Relaxed structures: BaWO4

One point defect at a time was put into BaWO4: W vacancy; O interstitial; F interstitial. The perfect cell has 24 atoms. Its lattice was held, and the atoms relaxed.

A neutral W vacancy in BaWO4 (I41/a), 24-atom cell, spin-polarized, relaxed in r2SCAN:
23
Lattice="-2.8221 -2.8221 6.3414 2.8221 2.8221 6.3414 -5.6441 5.6441 0" pbc="T T T"
Ba -2.746 2.749 0.007
O -4.316 5.017 1.034
W -5.644 2.822 3.193
Ba -2.822 5.644 3.218
O -0.479 1.864 3.86
O -5.027 4.165 4.193
O -2.23 -1.536 5.318
O -3.414 1.536 5.318
O -2.21 4.268 5.422
O -3.434 7.02 5.422
Ba -0.076 0.073 6.348
W -2.808 2.876 6.344
W -2.836 8.413 6.344
O -1.419 2.255 7.262
O 1.419 3.389 7.262
O -4.15 3.449 7.375
O -1.477 5.024 8.538
O -4.167 6.265 8.538
O -1.859 -0.481 8.739
O -3.785 0.481 8.739
Ba 0 2.822 9.47
O -2.343 0.959 10.201
O -3.439 4.302 10.534

A neutral W vacancy in BaWO4 (I41/a), 24-atom cell, spin-polarized, relaxed in PBEsol:
23
Lattice="-2.8029 -2.8029 6.2762 2.8029 2.8029 6.2762 -5.6057 5.6057 0" pbc="T T T"
Ba -2.73 2.729 0.002
O -1.398 0.585 0.921
O -4.282 4.959 1.035
W -5.606 2.803 3.157
Ba -2.803 5.606 3.183
O -0.483 1.859 3.836
O -4.971 4.14 4.159
O -2.189 -1.52 5.253
O -3.416 1.52 5.253
O -2.176 4.244 5.353
O -3.43 6.967 5.353
Ba -0.073 0.073 6.279
W -2.791 2.855 6.277
W -2.815 8.356 6.277
O -1.405 2.218 7.197
O -4.127 3.449 7.311
O -1.462 4.967 8.438
O -4.144 6.245 8.438
O -1.857 -0.483 8.647
O -3.748 0.483 8.647
Ba 0 2.803 9.373
O -2.319 0.944 10.112
O -3.438 4.268 10.435

A neutral O interstitial in BaWO4 (I41/a), 24-atom cell, relaxed in r2SCAN:
25
Lattice="-2.8221 -2.8221 6.3414 2.8221 2.8221 6.3414 -5.6441 5.6441 0" pbc="T T T"
O -1.204 0.754 1.02
O -4.318 4.923 0.968
Ba -2.76 0.012 3.171
Ba -2.856 5.665 3.161
O -0.617 1.438 4.098
O -4.918 4.08 4.085
O -2.071 -1.531 5.298
O -3.432 1.574 5.366
O -2.257 4.253 5.414
O -3.525 7.178 5.353
W -8.431 2.834 6.322
Ba -5.593 5.581 6.27
W -2.84 2.884 6.386
Ba 0.008 5.62 6.356
O -0.991 2.371 6.96
O -4.254 3.504 7.269
O -2.048 2.053 7.978
O -1.598 4.871 8.421
O -1.499 -0.677 8.465
O -4.17 6.316 8.502
O -4.223 0.651 8.621
W -2.806 -0.016 9.493
W -2.846 5.608 9.463
O -3.505 4.314 10.497
O -2.138 1.209 10.606

A neutral O interstitial in BaWO4 (I41/a), 24-atom cell, relaxed in PBEsol:
25
Lattice="-2.8029 -2.8029 6.2762 2.8029 2.8029 6.2762 -5.6057 5.6057 0" pbc="T T T"
Ba -2.795 2.791 0.01
O -1.213 0.771 1.008
O -4.291 4.88 0.971
Ba -2.734 0.024 3.138
Ba -2.84 5.631 3.127
O -4.857 4.048 4.042
O -0.615 1.425 4.058
O -2.038 -1.516 5.224
O -3.422 1.56 5.314
O -3.512 7.121 5.285
O -2.211 4.225 5.355
Ba -5.544 5.532 6.193
W -8.378 2.819 6.252
W -2.814 2.866 6.335
O -0.991 2.299 6.925
O -4.232 3.501 7.212
O -2.051 2.033 7.947
O -1.59 4.814 8.303
O -1.482 -0.681 8.352
O -4.149 6.299 8.398
O -4.215 0.662 8.533
W -2.783 -0.006 9.387
W -2.828 5.57 9.351
O -3.497 4.28 10.389
O -2.102 1.203 10.516

A neutral F interstitial in BaWO4 (I41/a), 24-atom cell, spin-polarized, relaxed in r2SCAN:
25
Lattice="-2.8221 -2.8221 6.3414 2.8221 2.8221 6.3414 -5.6441 5.6441 0" pbc="T T T"
O -4.431 4.983 0.84
O -1.365 0.774 0.879
Ba -2.993 5.695 3.076
F -5.591 4.933 3.511
O -0.882 1.736 4.206
O -4.794 3.327 4.888
O -2.137 -1.541 5.163
O -2.273 4.267 5.321
O -3.668 7.203 5.265
O -3.622 1.438 5.4
Ba -0.122 0.063 6.302
W -2.996 2.934 6.272
Ba -0.149 5.662 6.289
O -1.634 2.275 7.219
O -4.144 3.607 7.437
O -1.708 -0.654 8.449
O -4.28 0.784 8.474
O -1.727 5.143 8.584
O -4.372 6.279 8.587
Ba -0.052 2.908 9.439
W -2.96 0.114 9.468
W -3.025 5.712 9.626
O -2.195 1.423 10.412
O -3.696 4.261 10.389
W -0.09 0.046 12.55

A neutral F interstitial in BaWO4 (I41/a), 24-atom cell, spin-polarized, relaxed in PBEsol:
25
Lattice="-2.8029 -2.8029 6.2762 2.8029 2.8029 6.2762 -5.6057 5.6057 0" pbc="T T T"
O -4.404 4.93 0.844
O -1.36 0.795 0.879
Ba -2.972 5.669 3.041
F -5.523 4.908 3.504
O -0.903 1.716 4.152
O -4.719 3.25 4.857
O -2.093 -1.527 5.097
O -3.669 7.157 5.201
O -3.595 1.38 5.349
O -2.254 4.264 5.256
Ba -0.117 0.069 6.232
W -3.002 2.931 6.191
Ba -0.162 5.622 6.229
O -1.637 2.246 7.13
O -4.123 3.62 7.378
O -1.689 -0.654 8.34
O -4.257 0.811 8.367
O -1.708 5.076 8.501
O -4.328 6.265 8.493
Ba -0.051 2.87 9.33
W -2.944 0.118 9.359
W -2.994 5.671 9.55
O -2.169 1.415 10.317
O -3.702 4.223 10.3
W -0.09 0.05 12.419
